Crystal record: ZrGe3S2Se6 (Pm)

ZrGe3S2Se6 was modelled from Sn2SSe3 (Pmn21) by replacing 75% of the Sn by Ge in an ordered pattern, then replacing Sn by Zr.

The DFT code relaxed the cell in r2SCAN+D3(BJ), with the DFT code's soft PAW datasets, plane waves to 500 eV, Gaussian smearing of 0.1 eV. A copy was also relaxed with rVV10 and the hybrid HSE06+D3(BJ).

Computing times, on virtual CPUs of a shared AMD EPYC server
Method | k-points | One run
r2SCAN+D3(BJ) | 8×5×3 | 3.3 min on 1 CPU
rVV10 | 8×5×3 | 1.9 min on 1 CPU
r2SCAN+D3(BJ) (second run) | 8×5×3 | 2.2 min on 1 CPU
HSE06+D3(BJ) | 8×5×3 | 1.9 min on 8 CPUs
One run is the wall time to compute the 12-atom cell from scratch, at fixed geometry with those k-points, plus any analysis of its bands, orbitals and charges, which differs between methods.

The formation energy's elemental references include the S8 molecule. HSE06+D3(BJ): In tests on layered crystals, this functional made a layer's own lattice about 1% too small, and put the layers about 3% too close. HSE06+D3(BJ) tends to make a metal's bands too wide and its moments too large, so a GGA is often nearer to measurement. The density of states is a broadened average over interpolated bands, and can be 20% or more from the value at the Fermi level itself.

The crystal is monoclinic, Pm (No. 6), with a = 6.322 Å, b = 3.558 Å, c = 12.521 Å, β = 90.5°. Its sites are S 1a (0.720, 0, 0.0943), 1b (0.248, 1/2, 0.6099); Se 1a (0.073, 0, 0.3852), 1b (0.943, 1/2, 0.8682), 1a (0.414, 0, 0.8721), 1b (0.577, 1/2, 0.3847), 1a (0.746, 0, 0.6224), 1b (0.239, 1/2, 0.1461); Zr 1a (0.094, 0, 0.0193); Ge 1b (0.913, 1/2, 0.5040), 1a (0.408, 0, 0.5021), 1b (0.624, 1/2, 0.9690).

Formation energy (eV/atom): r2SCAN+D3(BJ) gives −0.514, rVV10 gives −0.405, HSE06+D3(BJ) gives −0.522
Volume per atom (Å³): r2SCAN+D3(BJ) gives 23.47, rVV10 gives 24.09, HSE06+D3(BJ) gives 22.02
Bulk modulus (GPa): rVV10 gives 29
Density of states within 0.4 eV of E_F (states/eV per atom): r2SCAN+D3(BJ) gives 0.16, rVV10 gives 0.37
Shear modulus (GPa): rVV10 gives 12

It has no band gap in r2SCAN+D3(BJ), and the states at the Fermi level are mainly Se p.

At 0 K, r2SCAN+D3(BJ) finds no imaginary vibration at the zone centre.